Tetragonal Pb2CaBiBr2Cl from first principles

This crystal was derived from Sr2CaSbBr3 (P4/mmm) by replacing 33.3% of the Br by Cl in an ordered pattern, then replacing Sr by Pb, then replacing Sb by Bi.

Our DFT code relaxed the cell in r2SCAN, with our DFT code's soft PAW datasets, plane waves to 500 eV, Gaussian smearing of 0.1 eV. A copy was also relaxed with the hybrid HSE06 (our DFT code), PBEsol (our DFT code) and the machine-learned potential PET-OMAD-S.

Computing times, on virtual CPUs of a shared AMD EPYC server
Method | k-points | One run
r2SCAN (our DFT code) | 7×7×6 | 60 s on 1 CPU
r2SCAN (VASP) | 7×7×6 | not given
PBEsol (our DFT code) | 7×7×6 | 41 s on 1 CPU
LAK (VASP) | 7×7×6 | not given
OFR2 (VASP) | 7×7×6 | not given
HISS (our DFT code) | 6×6×5 | 58 s on 6 CPUs
HSE06 (our DFT code) | 6×6×5 | 51 s on 6 CPUs
PET-OMAD-S | n/a | under 1 s on 1 CPU
One run is the wall time to compute the 7-atom cell from scratch, at fixed geometry with those k-points, plus any analysis of its bands, orbitals and charges, which differs between methods.

A machine-learned potential finds that this structure, once disturbed, distorts and gains at least 11 meV per atom. The formation energy's elemental references include the Br2 molecule. HSE06 tends to make a metal's bands too wide and its moments too large, so a GGA is often nearer to measurement. The density of states is a broadened average over interpolated bands, and can be 20% or more from the value at the Fermi level itself.

The crystal is tetragonal (P4/mmm). Its primitive cell in POSCAR format:
Pb2CaBiBr2Cl
1.0
6.2315 0 0
0 6.2315 0
0 0 6.3498
Ca Cl Br Pb Bi
1 1 2 2 1
Direct
0 0 0
0.5 0.5 0.5
0 0.5 0
0.5 0 0
0 0.5 0.5
0.5 0 0.5
0 0 0.5

Property | r2SCAN | HSE06 | PBEsol | PET-OMAD-S
Formation energy (eV/atom) | −1.108 | −0.998 | −0.946 | −0.939
Volume per atom (Å³) | 35.22 | 35.27 | 33.93 | 33.81
Bulk modulus (GPa) | n/a | 31 | 33 | 32
Density of states at E_F (states/eV per atom) | 0.13 | 0.11 | 0.19 | n/a
Shear modulus (GPa) | n/a | 13 | 12 | 12
Debye temperature from elasticity (K) | n/a | 153 | 144 | 143

It has no band gap in r2SCAN, and the states at the Fermi level are mainly Pb p and Bi p. It has none in HISS or HSE06 either.

At 0 K, r2SCAN finds it unstable, with imaginary vibration at the zone centre (down to 26i cm⁻¹).